Relaxed structures: MnAg3S4

In MnAg3S4, a fraction x of the Ag atoms was replaced by Au. Every composition used one cell of 8 atoms with 3 of these sites, and the atoms and the lattice relaxed.

MnAg3S4 (I-42m), spin-polarized, relaxed in PBEsol (our DFT code):
{"group": "I-42m", "cell": {"a": 5.581, "c": 10.578}, "sites": [["Ag", "2a", 0, 0, 0], ["Ag", "4d", 0, 0.5, 0.25], ["Mn", "2b", 0, 0, 0.5], ["S", "8i", 0.2224, 0.2224, 0.6124]]}

MnAg3S4 (I-42m), spin-polarized, relaxed in TM (VASP):
{"group": "I-42m", "cell": {"a": 5.711, "c": 10.368}, "sites": [["Ag", "2a", 0, 0, 0], ["Ag", "4d", 0, 0.5, 0.25], ["Mn", "2b", 0, 0, 0.5], ["S", "8i", 0.2211, 0.2211, 0.6122]]}

MnAg3S4 (I-42m), spin-polarized, relaxed in HSE06 (our DFT code):
{"group": "I-42m", "cell": {"a": 5.781, "c": 10.701}, "sites": [["Ag", "2a", 0, 0, 0], ["Ag", "4d", 0, 0.5, 0.25], ["Mn", "2b", 0, 0, 0.5], ["S", "8i", 0.2335, 0.2335, 0.615]]}

MnAg2AuS4 (I-42m), spin-polarized, relaxed in TM (VASP):
{"group": "I-42m", "cell": {"a": 5.739, "c": 10.163}, "sites": [["Ag", "4d", 0, 0.5, 0.25], ["Au", "2a", 0, 0, 0], ["Mn", "2b", 0, 0, 0.5], ["S", "8i", 0.2278, 0.2278, 0.6082]]}

MnAg2AuS4 (I-42m), spin-polarized, relaxed in HSE06 (our DFT code):
{"group": "I-42m", "cell": {"a": 5.829, "c": 10.467}, "sites": [["Ag", "4d", 0, 0.5, 0.25], ["Au", "2a", 0, 0, 0], ["Mn", "2b", 0, 0, 0.5], ["S", "8i", 0.2397, 0.2397, 0.6083]]}

MnAgAu2S4 (I-42m), spin-polarized, unstable to distortion according to a learned potential, relaxed in r2SCAN (our DFT code):
{"group": "I-42m", "cell": {"a": 5.722, "c": 10.485}, "sites": [["Ag", "2a", 0, 0, 0], ["Au", "4d", 0, 0.5, 0.25], ["Mn", "2b", 0, 0, 0.5], ["S", "8i", 0.2283, 0.2283, 0.6194]]}

MnAgAu2S4 (I-42m), spin-polarized, unstable to distortion according to a learned potential, relaxed in HSE06 (our DFT code):
{"group": "I-42m", "cell": {"a": 5.823, "c": 10.448}, "sites": [["Ag", "2a", 0, 0, 0], ["Au", "4d", 0, 0.5, 0.25], ["Mn", "2b", 0, 0, 0.5], ["S", "8i", 0.2358, 0.2358, 0.6252]]}

MnAu3S4 (I-42m), spin-polarized, unstable to distortion according to a learned potential, relaxed in TM (VASP):
{"group": "I-42m", "cell": {"a": 5.683, "c": 10.212}, "sites": [["Au", "2a", 0, 0, 0], ["Au", "4d", 0, 0.5, 0.25], ["Mn", "2b", 0, 0, 0.5], ["S", "8i", 0.2288, 0.2288, 0.6133]]}

MnAu3S4 (I-42m), spin-polarized, unstable to distortion according to a learned potential, relaxed in HSE06 (our DFT code) (doubtful):
{"group": "I-42m", "cell": {"a": 5.691, "c": 10.873}, "sites": [["Au", "2a", 0, 0, 0], ["Au", "4d", 0, 0.5, 0.25], ["Mn", "2b", 0, 0, 0.5], ["S", "8i", 0.2455, 0.2455, 0.6213]]}
